Tetragonal Cr7Ir from first principles

Cr7Ir was modelled from Fe7Ir (P4/mmm) by replacing Fe by Co, then replacing Co by Cr.

How was it computed?
PBEsol: plane-wave DFT (our DFT code), gave the structure
SevenNet-0: machine-learned potential, relaxed for itself

Computing times, on virtual CPUs of a shared AMD EPYC server
Method | k-points | One run
PBEsol (our DFT code) | 10×10×7 | 60 s on 1 CPU
MGGAC (VASP) | 10×10×7 | not given
r2SCAN (VASP) | 10×10×7 | not given
SevenNet-0 | n/a | under 1 s on 1 CPU
PBEsol+DMFT (w2dynamics) | 10×10×8 | not given
One run is the wall time to compute the 8-atom cell from scratch, at fixed geometry with those k-points, plus any analysis of its bands, orbitals and charges, which differs between methods. DMFT's k-points and times are for primitive cells, which can have fewer atoms, and one run covers its bands and all the iterations of its loop.

The spins were started parallel, and another order may lie lower.

Where are the atoms?
The crystal is tetragonal (P4/mmm). Its primitive cell in extended XYZ format, in Å:
8
Lattice="4.0137 0 0 0 4.0137 0 0 0 5.7901" pbc="T T T"
Cr 0 0 0
Cr 0 0 2.895
Cr 2.007 2.007 0
Cr 0 2.007 1.353
Cr 0 2.007 4.437
Cr 2.007 0 1.353
Cr 2.007 0 4.437
Ir 2.007 2.007 2.895

What does the calculation predict?
Property | Method and value
Formation energy (eV/atom) | SevenNet-0 gives −0.087
Volume per atom (Å³) | SevenNet-0 gives 11.99
Bulk modulus (GPa) | SevenNet-0 gives 233

The hybrid HSE06 in our DFT code has no result, as its electronic state failed the program's own checks. Dynamical mean-field theory (PBEsol+DMFT in w2dynamics; U = 4.5 eV and J = 0.7 eV on Cr d) describes the paramagnet at 600 K. Such results depend on U and J. The paramagnet is a Fermi liquid. It has a mass enhancement of 1.3 and no large unscreened d moment.

What is known of its stability?
At 0 K, PBEsol finds no imaginary vibration at the zone centre. In PBEsol it is unstable against its elements.